Relaxed structures: Cd2SSe

Biaxial strain was applied to Cd2SSe in the (11-20) plane. Positive strain is tensile. The atoms and the rest of the lattice relaxed, so that the only stress is the imposed one.

Cd2SSe (P3m1), relaxed in PBEsol (GPAW):
{"group": "P3m1", "cell": {"a": 4.205, "c": 27.452}, "sites": [["Cd", "1a", 0, 0, 0.1235], ["Cd", "1a", 0, 0, 0.3735], ["Cd", "1a", 0, 0, 0.6238], ["Cd", "1a", 0, 0, 0.8735], ["Cd", "1c", "2/3", "1/3", 0.004], ["Cd", "1c", "2/3", "1/3", 0.254], ["Cd", "1c", "2/3", "1/3", 0.504], ["Cd", "1c", "2/3", "1/3", 0.7434], ["S", "1a", 0, 0, 0.0317], ["S", "1a", 0, 0, 0.2817], ["S", "1a", 0, 0, 0.5317], ["S", "1c", "2/3", "1/3", 0.6516], ["Se", "1a", 0, 0, 0.7779], ["Se", "1c", "2/3", "1/3", 0.158], ["Se", "1c", "2/3", "1/3", 0.408], ["Se", "1c", "2/3", "1/3", 0.908]]}

Cd2SSe (P3m1), +0.75% biaxial strain in the (11-20) plane, relaxed in PBEsol (GPAW):
{"group": "Cm", "cell": {"a": 7.337, "b": 4.17, "c": 27.658, "beta": 90.0}, "sites": [["Cd", "2a", 0.3333, 0, 0.2568], ["Cd", "2a", 0.3336, 0, 0.9963], ["Cd", "2a", 0.3336, 0, 0.7463], ["Cd", "2a", 0.3338, 0, 0.4962], ["Cd", "2a", 0.4996, 0.5, 0.1267], ["Cd", "2a", 0.4999, 0.5, 0.8767], ["Cd", "2a", 0.4999, 0.5, 0.6267], ["Cd", "2a", 0.5, 0.5, 0.3764], ["S", "2a", 0.0024, 0, 0.9681], ["S", "2a", 0.0024, 0, 0.718], ["S", "2a", 0.0026, 0, 0.4681], ["S", "2a", 0.3311, 0, 0.3482], ["Se", "2a", 0.0024, 0, 0.2219], ["Se", "2a", 0.3305, 0, 0.0919], ["Se", "2a", 0.3308, 0, 0.8418], ["Se", "2a", 0.3308, 0, 0.5918]]}

Cd2SSe (P3m1), +1.5% biaxial strain in the (11-20) plane, relaxed in PBEsol (GPAW):
{"group": "Cm", "cell": {"a": 7.392, "b": 4.136, "c": 27.864, "beta": 90.0}, "sites": [["Cd", "2a", 0.0001, 0, 0.6268], ["Cd", "2a", 0.0001, 0, 0.3766], ["Cd", "2a", 0.333, 0, 0.2569], ["Cd", "2a", 0.3336, 0, 0.9965], ["Cd", "2a", 0.3337, 0, 0.7465], ["Cd", "2a", 0.334, 0, 0.4965], ["Cd", "2a", 0.4994, 0.5, 0.1268], ["Cd", "2a", 0.5, 0.5, 0.8769], ["S", "2a", 0.0044, 0, 0.9678], ["S", "2a", 0.0045, 0, 0.7178], ["S", "2a", 0.0049, 0, 0.4678], ["S", "2a", 0.3292, 0, 0.3479], ["Se", "2a", 0.0044, 0, 0.2217], ["Se", "2a", 0.3281, 0, 0.0917], ["Se", "2a", 0.3286, 0, 0.8417], ["Se", "2a", 0.3287, 0, 0.5916]]}

Cd2SSe (P3m1), +2.25% biaxial strain in the (11-20) plane, relaxed in PBEsol (GPAW):
{"group": "Cm", "cell": {"a": 7.446, "b": 4.104, "c": 28.07, "beta": 90.0}, "sites": [["Cd", "2a", 0.0002, 0, 0.877], ["Cd", "2a", 0.0003, 0, 0.3768], ["Cd", "2a", 0.0003, 0, 0.627], ["Cd", "2a", 0.3326, 0, 0.257], ["Cd", "2a", 0.3335, 0, 0.9968], ["Cd", "2a", 0.3336, 0, 0.7467], ["Cd", "2a", 0.3341, 0, 0.4967], ["Cd", "2a", 0.4995, 0.5, 0.127], ["S", "2a", 0.0062, 0, 0.9676], ["S", "2a", 0.0063, 0, 0.7176], ["S", "2a", 0.0068, 0, 0.4676], ["S", "2a", 0.3275, 0, 0.3476], ["Se", "2a", 0.0062, 0, 0.2215], ["Se", "2a", 0.326, 0, 0.0916], ["Se", "2a", 0.3267, 0, 0.8415], ["Se", "2a", 0.3268, 0, 0.5915]]}

Cd2SSe (P3m1), +2.25% biaxial strain in the (11-20) plane, other dimensions held, relaxed in PBEsol (GPAW):
{"group": "Cm", "cell": {"a": 7.446, "b": 4.205, "c": 28.07, "beta": 90.0}, "sites": [["Cd", "2a", 0, 0, 0.8767], ["Cd", "2a", 0.0001, 0, 0.6266], ["Cd", "2a", 0.3331, 0, 0.2567], ["Cd", "2a", 0.3336, 0, 0.9965], ["Cd", "2a", 0.3336, 0, 0.7464], ["Cd", "2a", 0.3338, 0, 0.4964], ["Cd", "2a", 0.4997, 0.5, 0.1267], ["Cd", "2a", 0.5, 0.5, 0.3765], ["S", "2a", 0.0029, 0, 0.9679], ["S", "2a", 0.003, 0, 0.7179], ["S", "2a", 0.0032, 0, 0.4679], ["S", "2a", 0.3305, 0, 0.3479], ["Se", "2a", 0.003, 0, 0.2219], ["Se", "2a", 0.3298, 0, 0.092], ["Se", "2a", 0.3301, 0, 0.8419], ["Se", "2a", 0.3302, 0, 0.5919]]}
